Relaxed structures: BaFe2P4O14

In BaFe2P4O14, every P atom was replaced by N, As or Sb. Each began in the structure of BaFe2P4O14, and the atoms and the lattice relaxed within its symmetry.

BaFe2P4O14 (C2/c), spin-polarized, not the ground state, relaxed in PBEsol:
{"group": "C2/c", "cell": {"a": 10.625, "b": 10.483, "c": 9.752, "beta": 103.06}, "sites": [["Ba", "4c", 0.25, 0.25, 0], ["Fe", "4b", 0, 0.5, 0], ["Fe", "4e", 0, 0.0508, 0.25], ["O", "8f", 0.0204, 0.3265, 0.5826], ["O", "8f", 0.0357, 0.0985, 0.8936], ["O", "8f", 0.0656, 0.1678, 0.4048], ["O", "8f", 0.1289, 0.418, 0.1604], ["O", "8f", 0.1528, 0.4925, 0.4148], ["O", "8f", 0.1804, 0.0593, 0.2124], ["O", "8f", 0.1998, 0.1745, 0.6589], ["P", "8f", 0.0586, 0.1895, 0.5569], ["P", "8f", 0.2199, 0.4568, 0.2984]]}

BaFe2As4O14 (C2/c), held on the lattice of BaFe2P4O14, spin-polarized, relaxed in PBEsol:
{"group": "C2/c", "cell": {"a": 10.625, "b": 10.483, "c": 9.752, "beta": 103.06}, "sites": [["As", "8f", 0.0525, 0.1933, 0.5631], ["As", "8f", 0.213, 0.4541, 0.3047], ["Ba", "4c", 0.25, 0.25, 0], ["Fe", "4b", 0, 0.5, 0], ["Fe", "4e", 0, 0.0597, 0.25], ["O", "8f", 0.0054, 0.3356, 0.9003], ["O", "8f", 0.0494, 0.0835, 0.8945], ["O", "8f", 0.0692, 0.183, 0.3972], ["O", "8f", 0.098, 0.4116, 0.1655], ["O", "8f", 0.172, 0.4746, 0.459], ["O", "8f", 0.1802, 0.0701, 0.2076], ["O", "8f", 0.2004, 0.1912, 0.6851]]}
